Relaxed structures: TiSi

One point defect at a time was put into TiSi: Si-on-Ti antisite; B interstitial. The perfect cell has 32 atoms. Its lattice was held, and the atoms relaxed.

A neutral B interstitial in TiSi (Cmmm), 32-atom cell, relaxed in PBEsol (GPAW):
33
Lattice="0 0 8.2192 -7.2693 0 -4.1096 0 -7.5781 -4.1096" pbc="T T T"
Ti -5.44 -7.568 -6.016
Si -7.212 -5.688 -6.01
Ti -7.228 -7.567 -3.952
Si -5.452 -5.683 -3.951
Si -1.817 -5.778 -3.946
Ti -3.676 -3.798 -3.947
Si -5.472 -1.894 -3.929
Ti -1.817 -3.927 -2.018
Si -3.589 -1.894 -2.038
Ti -5.464 -7.568 -1.907
Si -7.212 -5.678 -1.9
Si -3.692 -5.688 -1.9
Ti -5.44 -3.797 -1.9
Ti -1.817 -7.415 -1.764
Si -7.2 -1.894 -1.721
B -1.817 -1.893 -0.929
Ti -3.546 -3.621 0.131
Ti -0.089 -3.621 0.131
Ti -3.545 -0.166 0.124
Ti -0.089 -0.166 0.124
Ti -3.676 -7.567 0.158
Si -5.452 -5.683 0.159
Si -1.817 -5.587 0.162
Ti -7.228 -3.798 0.163
Si -5.432 -1.894 0.18
Si -1.817 -1.893 0.984
Ti -1.817 -7.439 2.087
Si -3.692 -5.678 2.209
Ti -5.464 -3.797 2.21
Ti -1.817 -3.949 2.35
Si -3.704 -1.894 2.389
Si -1.817 -1.894 4.225
Si -0.046 -1.894 6.181
